Relaxed structures: TiWCoCu

A uniaxial stress strained TiWCoCu along [001]. Positive strain is tensile. Indices refer to the conventional cell of the ordered crystal (Pmmm). On the tetragonal axes of the simpler crystal in which Ti and Co aren't told apart, [001] is of the type <100>. The atoms and the rest of the lattice relaxed, so that the only stress is the imposed one.

TiWCoCu (Pmmm), relaxed in optB88-vdW (VASP):
{"group": "Pmmm", "cell": {"a": 3.581, "b": 3.783, "c": 3.957}, "sites": [["Co", "1g", 0, 0.5, 0.5], ["Cu", "1f", 0.5, 0.5, 0], ["Ti", "1a", 0, 0, 0], ["W", "1d", 0.5, 0, 0.5]]}

TiWCoCu (Pmmm), relaxed in OFR2 (VASP):
{"group": "Pmmm", "cell": {"a": 3.552, "b": 3.742, "c": 3.918}, "sites": [["Co", "1g", 0, 0.5, 0.5], ["Cu", "1f", 0.5, 0.5, 0], ["Ti", "1a", 0, 0, 0], ["W", "1d", 0.5, 0, 0.5]]}

TiWCoCu (Pmmm), relaxed in HISS (our DFT code):
{"group": "Pmmm", "cell": {"a": 3.588, "b": 3.762, "c": 3.866}, "sites": [["Co", "1g", 0, 0.5, 0.5], ["Cu", "1f", 0.5, 0.5, 0], ["Ti", "1a", 0, 0, 0], ["W", "1d", 0.5, 0, 0.5]]}

TiWCoCu (Pmmm), -1% uniaxial strain along [001], relaxed in r2SCAN (our DFT code):
{"group": "Pmmm", "cell": {"a": 3.589, "b": 3.757, "c": 3.894}, "sites": [["Co", "1g", 0, 0.5, 0.5], ["Cu", "1f", 0.5, 0.5, 0], ["Ti", "1a", 0, 0, 0], ["W", "1d", 0.5, 0, 0.5]]}

TiWCoCu (Pmmm), -1% uniaxial strain along [001], relaxed in PBEsol (our DFT code):
{"group": "Pmmm", "cell": {"a": 3.576, "b": 3.737, "c": 3.869}, "sites": [["Co", "1g", 0, 0.5, 0.5], ["Cu", "1f", 0.5, 0.5, 0], ["Ti", "1a", 0, 0, 0], ["W", "1d", 0.5, 0, 0.5]]}

TiWCoCu (Pmmm), -1% uniaxial strain along [001], relaxed in optB88-vdW (VASP):
{"group": "Pmmm", "cell": {"a": 3.611, "b": 3.782, "c": 3.916}, "sites": [["Co", "1g", 0, 0.5, 0.5], ["Cu", "1f", 0.5, 0.5, 0], ["Ti", "1a", 0, 0, 0], ["W", "1d", 0.5, 0, 0.5]]}

TiWCoCu (Pmmm), -1% uniaxial strain along [001], relaxed in OFR2 (VASP):
{"group": "Pmmm", "cell": {"a": 3.582, "b": 3.741, "c": 3.88}, "sites": [["Co", "1g", 0, 0.5, 0.5], ["Cu", "1f", 0.5, 0.5, 0], ["Ti", "1a", 0, 0, 0], ["W", "1d", 0.5, 0, 0.5]]}

TiWCoCu (Pmmm), -1% uniaxial strain along [001], relaxed in HSE06 (our DFT code):
{"group": "Pmmm", "cell": {"a": 3.603, "b": 3.767, "c": 3.864}, "sites": [["Co", "1g", 0, 0.5, 0.5], ["Cu", "1f", 0.5, 0.5, 0], ["Ti", "1a", 0, 0, 0], ["W", "1d", 0.5, 0, 0.5]]}

TiWCoCu (Pmmm), -1% uniaxial strain along [001], relaxed in HISS (our DFT code):
{"group": "Pmmm", "cell": {"a": 3.619, "b": 3.762, "c": 3.828}, "sites": [["Co", "1g", 0, 0.5, 0.5], ["Cu", "1f", 0.5, 0.5, 0], ["Ti", "1a", 0, 0, 0], ["W", "1d", 0.5, 0, 0.5]]}

TiWCoCu (Pmmm), +1% uniaxial strain along [001], relaxed in r2SCAN (our DFT code):
{"group": "Pmmm", "cell": {"a": 3.535, "b": 3.758, "c": 3.972}, "sites": [["Co", "1g", 0, 0.5, 0.5], ["Cu", "1f", 0.5, 0.5, 0], ["Ti", "1a", 0, 0, 0], ["W", "1d", 0.5, 0, 0.5]]}

TiWCoCu (Pmmm), +1% uniaxial strain along [001], relaxed in PBEsol (our DFT code):
{"group": "Pmmm", "cell": {"a": 3.521, "b": 3.739, "c": 3.947}, "sites": [["Co", "1g", 0, 0.5, 0.5], ["Cu", "1f", 0.5, 0.5, 0], ["Ti", "1a", 0, 0, 0], ["W", "1d", 0.5, 0, 0.5]]}

TiWCoCu (Pmmm), +1% uniaxial strain along [001], relaxed in optB88-vdW (VASP):
{"group": "Pmmm", "cell": {"a": 3.555, "b": 3.784, "c": 3.995}, "sites": [["Co", "1g", 0, 0.5, 0.5], ["Cu", "1f", 0.5, 0.5, 0], ["Ti", "1a", 0, 0, 0], ["W", "1d", 0.5, 0, 0.5]]}

TiWCoCu (Pmmm), +1% uniaxial strain along [001], relaxed in OFR2 (VASP):
{"group": "Pmmm", "cell": {"a": 3.526, "b": 3.742, "c": 3.959}, "sites": [["Co", "1g", 0, 0.5, 0.5], ["Cu", "1f", 0.5, 0.5, 0], ["Ti", "1a", 0, 0, 0], ["W", "1d", 0.5, 0, 0.5]]}

TiWCoCu (Pmmm), +1% uniaxial strain along [001], relaxed in HSE06 (our DFT code):
{"group": "Pmmm", "cell": {"a": 3.548, "b": 3.766, "c": 3.942}, "sites": [["Co", "1g", 0, 0.5, 0.5], ["Cu", "1f", 0.5, 0.5, 0], ["Ti", "1a", 0, 0, 0], ["W", "1d", 0.5, 0, 0.5]]}

TiWCoCu (Pmmm), +1% uniaxial strain along [001], relaxed in HISS (our DFT code):
{"group": "Pmmm", "cell": {"a": 3.56, "b": 3.76, "c": 3.905}, "sites": [["Co", "1g", 0, 0.5, 0.5], ["Cu", "1f", 0.5, 0.5, 0], ["Ti", "1a", 0, 0, 0], ["W", "1d", 0.5, 0, 0.5]]}

TiWCoCu (Pmmm), +2% uniaxial strain along [001], relaxed in r2SCAN (our DFT code):
{"group": "Pmmm", "cell": {"a": 3.511, "b": 3.758, "c": 4.012}, "sites": [["Co", "1g", 0, 0.5, 0.5], ["Cu", "1f", 0.5, 0.5, 0], ["Ti", "1a", 0, 0, 0], ["W", "1d", 0.5, 0, 0.5]]}

TiWCoCu (Pmmm), +2% uniaxial strain along [001], relaxed in PBEsol (our DFT code):
{"group": "Pmmm", "cell": {"a": 3.496, "b": 3.74, "c": 3.986}, "sites": [["Co", "1g", 0, 0.5, 0.5], ["Cu", "1f", 0.5, 0.5, 0], ["Ti", "1a", 0, 0, 0], ["W", "1d", 0.5, 0, 0.5]]}

TiWCoCu (Pmmm), +2% uniaxial strain along [001], relaxed in optB88-vdW (VASP):
{"group": "Pmmm", "cell": {"a": 3.529, "b": 3.786, "c": 4.034}, "sites": [["Co", "1g", 0, 0.5, 0.5], ["Cu", "1f", 0.5, 0.5, 0], ["Ti", "1a", 0, 0, 0], ["W", "1d", 0.5, 0, 0.5]]}

TiWCoCu (Pmmm), +2% uniaxial strain along [001], relaxed in OFR2 (VASP):
{"group": "Pmmm", "cell": {"a": 3.502, "b": 3.743, "c": 3.998}, "sites": [["Co", "1g", 0, 0.5, 0.5], ["Cu", "1f", 0.5, 0.5, 0], ["Ti", "1a", 0, 0, 0], ["W", "1d", 0.5, 0, 0.5]]}

TiWCoCu (Pmmm), +2% uniaxial strain along [001], relaxed in HSE06 (our DFT code):
{"group": "Pmmm", "cell": {"a": 3.522, "b": 3.767, "c": 3.981}, "sites": [["Co", "1g", 0, 0.5, 0.5], ["Cu", "1f", 0.5, 0.5, 0], ["Ti", "1a", 0, 0, 0], ["W", "1d", 0.5, 0, 0.5]]}

TiWCoCu (Pmmm), +2% uniaxial strain along [001], relaxed in HISS (our DFT code):
{"group": "Pmmm", "cell": {"a": 3.534, "b": 3.76, "c": 3.943}, "sites": [["Co", "1g", 0, 0.5, 0.5], ["Cu", "1f", 0.5, 0.5, 0], ["Ti", "1a", 0, 0, 0], ["W", "1d", 0.5, 0, 0.5]]}

TiWCoCu (Pmmm), +2% uniaxial strain along [001], other dimensions held, relaxed in r2SCAN (our DFT code):
{"group": "Pmmm", "cell": {"a": 3.562, "b": 3.756, "c": 4.012}, "sites": [["Co", "1g", 0, 0.5, 0.5], ["Cu", "1f", 0.5, 0.5, 0], ["Ti", "1a", 0, 0, 0], ["W", "1d", 0.5, 0, 0.5]]}

TiWCoCu (Pmmm), +2% uniaxial strain along [001], other dimensions held, relaxed in PBEsol (our DFT code):
{"group": "Pmmm", "cell": {"a": 3.548, "b": 3.738, "c": 3.986}, "sites": [["Co", "1g", 0, 0.5, 0.5], ["Cu", "1f", 0.5, 0.5, 0], ["Ti", "1a", 0, 0, 0], ["W", "1d", 0.5, 0, 0.5]]}

TiWCoCu (Pmmm), +2% uniaxial strain along [001], other dimensions held, relaxed in optB88-vdW (VASP):
{"group": "Pmmm", "cell": {"a": 3.583, "b": 3.782, "c": 4.034}, "sites": [["Co", "1g", 0, 0.5, 0.5], ["Cu", "1f", 0.5, 0.5, 0], ["Ti", "1a", 0, 0, 0], ["W", "1d", 0.5, 0, 0.5]]}

TiWCoCu (Pmmm), +2% uniaxial strain along [001], other dimensions held, relaxed in OFR2 (VASP):
{"group": "Pmmm", "cell": {"a": 3.551, "b": 3.742, "c": 3.998}, "sites": [["Co", "1g", 0, 0.5, 0.5], ["Cu", "1f", 0.5, 0.5, 0], ["Ti", "1a", 0, 0, 0], ["W", "1d", 0.5, 0, 0.5]]}

TiWCoCu (Pmmm), +2% uniaxial strain along [001], other dimensions held, relaxed in HSE06 (our DFT code):
{"group": "Pmmm", "cell": {"a": 3.572, "b": 3.769, "c": 3.981}, "sites": [["Co", "1g", 0, 0.5, 0.5], ["Cu", "1f", 0.5, 0.5, 0], ["Ti", "1a", 0, 0, 0], ["W", "1d", 0.5, 0, 0.5]]}

TiWCoCu (Pmmm), +2% uniaxial strain along [001], other dimensions held, relaxed in HISS (our DFT code):
{"group": "Pmmm", "cell": {"a": 3.587, "b": 3.762, "c": 3.943}, "sites": [["Co", "1g", 0, 0.5, 0.5], ["Cu", "1f", 0.5, 0.5, 0], ["Ti", "1a", 0, 0, 0], ["W", "1d", 0.5, 0, 0.5]]}
